Hexagonal CuCo2 from first principles

CuCo2 was built from RhCo2 (P-6m2; itself made from Co by substitution) by replacing Rh by Cu.

Method
PBE: plane-wave DFT (VASP), gave the structure
MACE-MPA-0: machine-learned potential, relaxed for itself
r2SCAN: meta-GGA DFT (VASP), at the PBE geometry

Computing times, on virtual CPUs of a shared server
Method | k-points | One run
PBE (VASP) | 14×14×1 | 3.5 min on 4 CPUs
r2SCAN (VASP) | 14×14×1 | 76 min on 6 CPUs
MACE-MPA-0 | n/a | under 1 s on 1 CPU
One run is the wall time to compute the 12-atom cell from scratch, at fixed geometry with those k-points, plus any analysis of its bands, orbitals and charges, which differs between methods.

The density of states is a broadened average over interpolated bands, and can be 20% or more from the value at the Fermi level itself. The spins were started parallel, and another order may lie lower.

Structure
The crystal is hexagonal (P-6m2). Its primitive cell in POSCAR format:
CuCo2
1.0
0 2.1676 1.2515
0 -2.1676 1.2515
24.8994 0 0
Co Cu
8 4
Direct
0.3333 0.6667 0
0.3333 0.6667 0.171
0.6667 0.3333 0.249
0.6667 0.3333 0.4204
0.3333 0.6667 0.5
0.6667 0.3333 0.5796
0.6667 0.3333 0.751
0.3333 0.6667 0.829
0.6667 0.3333 0.0851
0.3333 0.6667 0.3348
0.3333 0.6667 0.6652
0.6667 0.3333 0.9149

Properties
Property | Method and value
Formation energy (eV/atom) | PBE gives 0.082, MACE-MPA-0 gives 0.084
Spin moment per atom (μB) | PBE gives 1.09, r2SCAN gives 1.16
Volume per atom (Å³) | PBE gives 11.26, MACE-MPA-0 gives 11.29
Bulk modulus (GPa) | MACE-MPA-0 gives 169
Density of states within 0.4 eV of E_F (states/eV per atom) | PBE gives 0.89, r2SCAN gives 0.67

It has no band gap in PBE, and the states at the Fermi level are mainly Co d. Local-orbital PBEsol in the program CP2K has no result, as it didn't converge within the allowed steps.

Stability
At 0 K, MACE-MPA-0 finds no imaginary vibration at the zone centre. In PBE it is unstable against its elements.